Relaxed structures: SnGe2Se3

In SnGe2Se3, every Se atom was replaced by O, S or Te. Each began in the structure of SnGe2Se3, and the atoms and the lattice relaxed within its symmetry.

SnGe2Se3 (P21/m), unstable to distortion according to a learned potential, relaxed in r2SCAN+rVV10 (VASP):
{"group": "P2_1/m", "cell": {"a": 6.001, "b": 3.888, "c": 13.123, "beta": 96.97}, "sites": [["Ge", "2e", 0.1581, 0.25, 0.423], ["Ge", "2e", 0.4908, 0.25, 0.0852], ["Se", "2e", 0.0845, 0.75, 0.8948], ["Se", "2e", 0.2551, 0.75, 0.5498], ["Se", "2e", 0.4575, 0.75, 0.2115], ["Sn", "2e", 0.0147, 0.75, 0.2469]]}

SnGe2Se3 (P21/m), unstable to distortion according to a learned potential, relaxed in rev-vdW-DF2 (VASP):
{"group": "P2_1/m", "cell": {"a": 5.962, "b": 3.91, "c": 13.16, "beta": 97.0}, "sites": [["Ge", "2e", 0.186, 0.25, 0.4306], ["Ge", "2e", 0.4875, 0.25, 0.0866], ["Se", "2e", 0.0757, 0.75, 0.8957], ["Se", "2e", 0.258, 0.75, 0.5601], ["Se", "2e", 0.4646, 0.75, 0.2147], ["Sn", "2e", 0.0033, 0.75, 0.2488]]}

SnGe2O3 (P21/m), unstable to distortion according to a learned potential, relaxed in r2SCAN+rVV10 (VASP):
{"group": "P2_1/m", "cell": {"a": 4.08, "b": 3.306, "c": 13.631, "beta": 90.98}, "sites": [["Ge", "2e", 0.2128, 0.75, 0.574], ["Ge", "2e", 0.3151, 0.75, 0.9135], ["O", "2e", 0.2332, 0.25, 0.4919], ["O", "2e", 0.2508, 0.25, 0.8294], ["O", "2e", 0.2661, 0.25, 0.1501], ["Sn", "2e", 0.2332, 0.75, 0.2474]]}

SnGe2O3 (P21/m), unstable to distortion according to a learned potential, relaxed in rev-vdW-DF2 (VASP):
{"group": "P2_1/m", "cell": {"a": 4.017, "b": 3.397, "c": 13.855, "beta": 90.69}, "sites": [["Ge", "2e", 0.246, 0.75, 0.5723], ["Ge", "2e", 0.2997, 0.75, 0.9131], ["O", "2e", 0.2468, 0.25, 0.4908], ["O", "2e", 0.2512, 0.25, 0.8301], ["O", "2e", 0.2615, 0.25, 0.151], ["Sn", "2e", 0.2406, 0.75, 0.2474]]}

SnGe2S3 (P21/m), relaxed in rev-vdW-DF2 (VASP):
{"group": "P2_1/m", "cell": {"a": 5.648, "b": 3.744, "c": 13.051, "beta": 95.87}, "sites": [["Ge", "2e", 0.1947, 0.25, 0.4307], ["Ge", "2e", 0.4818, 0.25, 0.0877], ["S", "2e", 0.0826, 0.75, 0.8912], ["S", "2e", 0.2506, 0.75, 0.5531], ["S", "2e", 0.454, 0.75, 0.2084], ["Sn", "2e", 0.0179, 0.25, 0.7536]]}

SnGe2Te3 (P21/m), relaxed in r2SCAN+rVV10 (VASP):
{"group": "P2_1/m", "cell": {"a": 6.528, "b": 4.138, "c": 13.497, "beta": 96.72}, "sites": [["Ge", "2e", 0.1382, 0.25, 0.415], ["Ge", "2e", 0.4847, 0.25, 0.0817], ["Sn", "2e", 0.0133, 0.75, 0.2532], ["Te", "2e", 0.0937, 0.75, 0.8959], ["Te", "2e", 0.2632, 0.75, 0.5465], ["Te", "2e", 0.4476, 0.75, 0.2158]]}

SnGe2Te3 (P21/m), relaxed in rev-vdW-DF2 (VASP):
{"group": "P2_1/m", "cell": {"a": 6.44, "b": 4.175, "c": 13.511, "beta": 97.37}, "sites": [["Ge", "2e", 0.1625, 0.25, 0.4224], ["Ge", "2e", 0.4834, 0.25, 0.0815], ["Sn", "2e", 0.0113, 0.75, 0.2553], ["Te", "2e", 0.0813, 0.75, 0.8968], ["Te", "2e", 0.2669, 0.75, 0.5577], ["Te", "2e", 0.4597, 0.75, 0.2176]]}

SnGe2S3 (P21/m), held on the lattice of SnGe2Se3, relaxed in r2SCAN+rVV10 (VASP):
{"group": "P2_1/m", "cell": {"a": 6.005, "b": 3.886, "c": 13.133, "beta": 96.93}, "sites": [["Ge", "2e", 0.1464, 0.25, 0.4256], ["Ge", "2e", 0.4925, 0.25, 0.0875], ["S", "2e", 0.1045, 0.75, 0.8876], ["S", "2e", 0.2355, 0.75, 0.5413], ["S", "2e", 0.438, 0.75, 0.2008], ["Sn", "2e", 0.0194, 0.75, 0.2404]]}

SnGe2S3 (P21/m), held on the lattice of SnGe2Se3, relaxed in rev-vdW-DF2 (VASP):
{"group": "P2_1/m", "cell": {"a": 5.97, "b": 3.91, "c": 13.155, "beta": 97.05}, "sites": [["Ge", "2e", 0.1623, 0.25, 0.4301], ["Ge", "2e", 0.4932, 0.25, 0.0896], ["S", "2e", 0.0948, 0.75, 0.8896], ["S", "2e", 0.2381, 0.75, 0.548], ["S", "2e", 0.45, 0.75, 0.2051], ["Sn", "2e", 0.0183, 0.75, 0.2407]]}
